Computed properties of V2ZnPd5 (I4/mmm)

This crystal was modelled from VPd3 (Pm-3m) by replacing 16.7% of the Pd by Ni in an ordered pattern, then replacing Ni by Zn.

Method
The geometry is from r2SCAN (our DFT code, 500 eV cutoff) under symmetry constraints. Values from PBEsol (our DFT code) and the machine-learned potential SevenNet-l3i5 follow a separate relaxation.

Computing times, on virtual CPUs of a shared AMD EPYC server
Method | k-points | One run
r2SCAN (our DFT code) | 9×9×9 | 2.6 min on 1 CPU
PBEsol (our DFT code) | 9×9×9 | 89 s on 1 CPU
r2SCAN (our DFT code, second run) | 9×9×9 | 1.7 min on 1 CPU
SevenNet-l3i5 | n/a | under 1 s on 1 CPU
PBEsol+DMFT (w2dynamics) | 8×8×8 | not given
One run is the wall time to compute the 8-atom cell from scratch, at fixed geometry with those k-points, plus any analysis of its bands, orbitals and charges, which differs between methods. DMFT's k-points and times are for primitive cells, which can have fewer atoms, and one run covers its bands and all the iterations of its loop.

r2SCAN tends to overstate a metal's moments. The density of states is a broadened average over interpolated bands, and can be 20% or more from the value at the Fermi level itself. Bulk V2ZnPd5 was computed with parallel spins. At its relaxed geometry under PBEsol, the lower of two antiparallel starts ends within 15 meV per magnetic atom, so the true order is left open.

Properties
Property | r2SCAN | PBEsol | SevenNet-l3i5
Formation energy (eV/atom) | −0.298 | −0.229 | −0.227
Spin moment per atom (μB) | 0.56 | 0.53 | n/a
Volume per atom (Å³) | 14.58 | 14.15 | 14.74
Bulk modulus (GPa) | n/a | 190 | 161
Density of states at E_F (states/eV per atom) | 0.66 | 1.04 | n/a
Shear modulus (GPa) | n/a | 80 | 55

It has no band gap in r2SCAN, and the states at the Fermi level are mainly V d and Pd d. VdW-DF2 in the program VASP disagrees on the volume per atom, giving 16.21 Å³. Dynamical mean-field theory (PBEsol+DMFT in w2dynamics; U = 5.1 eV and J = 0.7 eV on Pd d; U = 4.9 eV and J = 0.64 eV on V d) describes the paramagnet at 600 K. Such results depend on U and J. The paramagnet is a metal whose carriers scatter strongly off the large moments of V, so no mass enhancement is given. It has unscreened d moments of up to 2.6 μB.

Stability
At 0 K, r2SCAN finds no imaginary vibration at the zone centre, though SevenNet-l3i5 finds it unstable, with imaginary vibration at the zone centre (down to 38i cm⁻¹).

Structure
The crystal is tetragonal, I4/mmm (No. 139), with a = 5.601 Å, c = 7.438 Å. Its sites are V 4c (0, 1/2, 0); Zn 2b (0, 0, 1/2); Pd 2a (0, 0, 0), 8f (1/4, 1/4, 1/4).